Relaxed structures: Cd2AsBr

In Cd2AsBr, every As atom was replaced by Sb or Bi. Each began in the structure of Cd2AsBr, and the atoms and the lattice relaxed within its symmetry.

Cd2SbBr (P3m1), unstable to distortion according to a learned potential, relaxed in PBEsol (VASP):
{"group": "P3m1", "cell": {"a": 4.704, "c": 7.108}, "sites": [["Br", "1c", "2/3", "1/3", 0.3733], ["Cd", "1a", 0, 0, 0.5256], ["Cd", "1c", "2/3", "1/3", 0.9451], ["Sb", "1a", 0, 0, 0.9077]]}

Cd2SbBr (P3m1), held on the lattice of Cd2AsBr, relaxed in PBEsol (VASP):
{"group": "P3m1", "cell": {"a": 4.444, "c": 7.133}, "sites": [["Br", "1c", "2/3", "1/3", 0.3653], ["Cd", "1a", 0, 0, 0.5232], ["Cd", "1c", "2/3", "1/3", 0.9665], ["Sb", "1a", 0, 0, 0.8968]]}
